Relaxed structures: CdBr2

Biaxial strain was applied to a sheet of CdBr2 in its plane. Positive strain is tensile. Only the atoms relaxed in the strained cells.

A sheet of CdBr2, -0.75% biaxial strain in its plane, relaxed in PBE (GPAW):
3
Lattice="-2.0135 3.4874 0 -2.0135 -3.4874 0 0 0 16.1526" pbc="T T F"
Br -2.013 1.162 6.494
Cd 0 0 8.076
Br -2.013 -1.162 9.658

A sheet of CdBr2, -0.75% biaxial strain in its plane, relaxed in PBEsol (our DFT code):
3
Lattice="-1.9672 3.4073 0 -1.9672 -3.4073 0 0 0 16.1526" pbc="T T F"
Br -1.967 1.136 6.505
Cd 0 0 8.076
Br -1.967 -1.136 9.648

A sheet of CdBr2, -0.75% biaxial strain in its plane, relaxed in r2SCAN (our DFT code):
3
Lattice="-1.9905 3.4477 0 -1.9905 -3.4477 0 0 0 16.1526" pbc="T T F"
Br -1.991 1.149 6.499
Cd 0 0 8.076
Br -1.991 -1.149 9.653

A sheet of CdBr2, +0.75% biaxial strain in its plane, relaxed in PBE (GPAW):
3
Lattice="-2.0439 3.5402 0 -2.0439 -3.5402 0 0 0 16.1526" pbc="T T F"
Br -2.044 1.18 6.524
Cd 0 0 8.076
Br -2.044 -1.18 9.629

A sheet of CdBr2, +0.75% biaxial strain in its plane, relaxed in PBEsol (our DFT code):
3
Lattice="-1.997 3.4588 0 -1.997 -3.4588 0 0 0 16.1526" pbc="T T F"
Br -1.997 1.153 6.535
Cd 0 0 8.076
Br -1.997 -1.153 9.618

A sheet of CdBr2, +0.75% biaxial strain in its plane, relaxed in r2SCAN (our DFT code):
3
Lattice="-2.0206 3.4998 0 -2.0206 -3.4998 0 0 0 16.1526" pbc="T T F"
Br -2.021 1.167 6.529
Cd 0 0 8.076
Br -2.021 -1.167 9.624

A sheet of CdBr2, +1.5% biaxial strain in its plane, relaxed in PBE (GPAW):
3
Lattice="-2.0591 3.5665 0 -2.0591 -3.5665 0 0 0 16.1526" pbc="T T F"
Br -2.059 1.189 6.538
Cd 0 0 8.076
Br -2.059 -1.189 9.614

A sheet of CdBr2, +1.5% biaxial strain in its plane, relaxed in PBEsol (our DFT code):
3
Lattice="-2.0118 3.4846 0 -2.0118 -3.4846 0 0 0 16.1526" pbc="T T F"
Br -2.012 1.162 6.55
Cd 0 0 8.076
Br -2.012 -1.162 9.603

A sheet of CdBr2, +1.5% biaxial strain in its plane, relaxed in r2SCAN (our DFT code):
3
Lattice="-2.0356 3.5258 0 -2.0356 -3.5258 0 0 0 16.1526" pbc="T T F"
Br -2.036 1.175 6.543
Cd 0 0 8.076
Br -2.036 -1.175 9.61
